Relaxed structures: ScNb2VB4

In ScNb2VB4, one V atom in 4 was replaced by Cr, Mn or Ta. All runs used one cell of 32 atoms, in which the atoms and the lattice relaxed.

Cr substituting for V in ScNb2VB4 (Amm2), 1 in 4, relaxed in PBE:
{"group": "Cmm2", "cell": {"a": 6.598, "b": 12.415, "c": 8.712}, "sites": [["B", "2a", 0, 0, 0.5545], ["B", "2b", 0, 0.5, 0.5576], ["B", "4c", 0.25, 0.25, 0.057], ["B", "4d", 0.2492, 0, 0.0558], ["B", "4e", 0, 0.1211, 0.4443], ["B", "4e", 0, 0.2499, 0.5573], ["B", "4e", 0, 0.3791, 0.4452], ["B", "8f", 0.249, 0.1205, 0.9436], ["Cr", "2a", 0, 0, 0.8652], ["Nb", "4e", 0, 0.122, 0.1457], ["Nb", "4e", 0, 0.3785, 0.1463], ["Nb", "8f", 0.2489, 0.1216, 0.6472], ["Sc", "4c", 0.25, 0.25, 0.3527], ["Sc", "4e", 0, 0.2506, 0.8524], ["V", "2b", 0, 0.5, 0.8606], ["V", "4d", 0.2498, 0.5, 0.3612]]}

Mn substituting for V in ScNb2VB4 (Amm2), 1 in 4, spin-polarized, relaxed in PBE:
{"group": "Cmm2", "cell": {"a": 6.594, "b": 12.398, "c": 8.725}, "sites": [["B", "2a", 0, 0, 0.5487], ["B", "2b", 0, 0.5, 0.5575], ["B", "4c", 0.25, 0.25, 0.0564], ["B", "4d", 0.2497, 0, 0.057], ["B", "4e", 0, 0.1214, 0.443], ["B", "4e", 0, 0.2497, 0.5574], ["B", "4e", 0, 0.3791, 0.4461], ["B", "8f", 0.2494, 0.1205, 0.944], ["Mn", "2a", 0, 0, 0.8711], ["Nb", "4e", 0, 0.1223, 0.1458], ["Nb", "4e", 0, 0.3785, 0.1463], ["Nb", "8f", 0.248, 0.1211, 0.6473], ["Sc", "4c", 0.25, 0.25, 0.3528], ["Sc", "4e", 0, 0.251, 0.8521], ["V", "2b", 0, 0.5, 0.8597], ["V", "4d", 0.2497, 0.5, 0.3608]]}

Ta substituting for V in ScNb2VB4 (Amm2), 1 in 4, relaxed in PBE:
{"group": "Cmm2", "cell": {"a": 6.642, "b": 12.479, "c": 8.761}, "sites": [["B", "2a", 0, 0, 0.5564], ["B", "2b", 0, 0.5, 0.5547], ["B", "4c", 0.25, 0.25, 0.0579], ["B", "4d", 0.2475, 0.5, 0.0608], ["B", "4e", 0, 0.1207, 0.4438], ["B", "4e", 0, 0.25, 0.5567], ["B", "4e", 0, 0.3794, 0.4426], ["B", "8f", 0.2475, 0.3781, 0.9473], ["Nb", "4e", 0, 0.1224, 0.1482], ["Nb", "4e", 0, 0.3776, 0.147], ["Nb", "8f", 0.2481, 0.3772, 0.6434], ["Sc", "4c", 0.25, 0.25, 0.3524], ["Sc", "4e", 0, 0.2501, 0.8528], ["Ta", "2a", 0, 0, 0.8565], ["V", "2b", 0, 0.5, 0.8619], ["V", "4d", 0.2496, 0, 0.3604]]}
